Hexagonal WTiO4 from first principles

WTiO4 was derived from WMoO4 (P-6m2; itself made from WS2 by substitution) by replacing Mo by Ti.

Structure relaxed by PBE+D3(BJ) in a DFT program. Relaxed separately: r2SCAN+D3(BJ)-ATM.

Computing times, on virtual CPUs of a shared Intel Xeon (Granite Rapids) server
Method | k-points | One run
PBE+D3(BJ) | 14×14×4 | 98 s on 1 CPU
r2SCAN+D3(BJ)-ATM | 14×14×4 | 53 s on 1 CPU
HSE06 | 8×8×2 | 1.7 min on 2 CPUs
One run is the wall time to compute the 6-atom cell from scratch, at fixed geometry with those k-points, plus any analysis of its bands, orbitals and charges, which differs between methods.

A machine-learned potential finds that this structure, once disturbed, distorts and gains at least 150 meV per atom. The density of states is a broadened average over interpolated bands, and can be 20% or more from the value at the Fermi level itself. The orbitals' densities at the program's own Fermi level add up to more than the PBE+D3(BJ) density of states. Two such values in three are over 10% too low, and some by half.

data_WTiO4
_symmetry_space_group_name_H-M 'P-6m2'
_symmetry_Int_Tables_number 187
_cell_length_a 2.846
_cell_length_b 2.846
_cell_length_c 9.756
_cell_angle_alpha 90
_cell_angle_beta 90
_cell_angle_gamma 120
loop_
_atom_site_label
_atom_site_fract_x
_atom_site_fract_y
_atom_site_fract_z
O1 0.6667 0.3333 0.3841
O2 0 0 0.1252
Ti1 0 0 0.5
W1 0.6667 0.3333 0

At 0 K, PBE+D3(BJ) finds it unstable, with imaginary vibration at the zone centre (down to 230i cm⁻¹).

Formation energy (eV/atom): PBE+D3(BJ) gives −2.181, r2SCAN+D3(BJ)-ATM gives −2.373
Volume per atom (Å³): PBE+D3(BJ) gives 11.40, r2SCAN+D3(BJ)-ATM gives 11.39
Density of states at E_F (states/eV per atom): PBE+D3(BJ) gives 0.15, r2SCAN+D3(BJ)-ATM gives 0.14
Highest phonon at Γ (cm⁻¹): PBE+D3(BJ) gives 727

It has no band gap in PBE+D3(BJ), and the states at the Fermi level are mainly Ti d.